Relaxed structures: SnMgO2

Hydrostatic pressure was applied to SnMgO2. The atoms and the lattice relaxed at each pressure.

SnMgO2 (P4mm), at 8 GPa, relaxed in PBE+D3(BJ) (ABINIT):
{"group": "P4mm", "cell": {"a": 3.807, "c": 3.866}, "sites": [["Mg", "1b", 0.5, 0.5, 0.8209], ["O", "2c", 0, 0.5, 0.9669], ["Sn", "1a", 0, 0, 0.2453]]}
